Computed properties of Mg6P3Br2Cl (R32)

This crystal was modelled from Mg2PCl (P3m1; itself made from CdS by substitution) by replacing 66.7% of the Cl by Br in an ordered pattern.

Structure relaxed by PBEsol in the program VASP. Also run on that structure: the hybrid PBE0@PBE (GPAW). Relaxed separately: the machine-learned potential PET-OMAD-S+D3(BJ).

Computing times, on virtual CPUs of a shared server
Method | k-points | One run
PBEsol (VASP) | 4×4×4 | not given
GLLB-SC (GPAW) | 4×4×4 | 7.2 min on 2 CPUs
PBE0@PBE (GPAW) | 3×3×3 | 7.6 min on 4 CPUs
PET-OMAD-S+D3(BJ) | n/a | under 1 s on 1 CPU
One run is the wall time to compute the 12-atom cell from scratch, at fixed geometry with those k-points, plus any analysis of its bands, orbitals and charges, which differs between methods.

The formation energy's elemental references include the Br2 molecule and orthorhombic P.

The crystal is trigonal (R32). Its primitive cell in POSCAR format:
Mg6P3Br2Cl
1.0
4.547 0 5.275
-2.2735 3.9378 5.275
-2.2735 -3.9378 5.275
Mg P Br Cl
6 3 2 1
Direct
0.1462 0.1377 0.1546
0.4711 0.4879 0.4795
0.8213 0.8128 0.8044
0.3103 0.977 0.6436
0.6462 0.3128 0.9795
0.982 0.6487 0.3154
0.3116 0.3128 0.3141
0.6462 0.6474 0.6449
0.9807 0.9783 0.9795
0.4791 0.1458 0.8125
0.8132 0.4799 0.1465
0.1462 0.8128 0.4795

Property | Method and value
Band gap (eV) | PBEsol gives 0.88, PBE0@PBE gives 2.42
Formation energy (eV/atom) | PBEsol gives −0.826, PET-OMAD-S+D3(BJ) gives −0.847
Volume per atom (Å³) | PBEsol gives 23.61, PET-OMAD-S+D3(BJ) gives 22.69
Bulk modulus (GPa) | PBEsol gives 48, PET-OMAD-S+D3(BJ) gives 52
Harmonic-mean electron mass (m_e) | PBEsol gives 0.247

In PBEsol the gap is direct in this ordered cell; the valence edge is mainly P p; the conduction edge is mainly Mg s. GLLB-SC in the program GPAW disagrees on the harmonic-mean electron mass, giving 0.345 m_e.

At 0 K, PBEsol finds no imaginary vibration at the zone centre.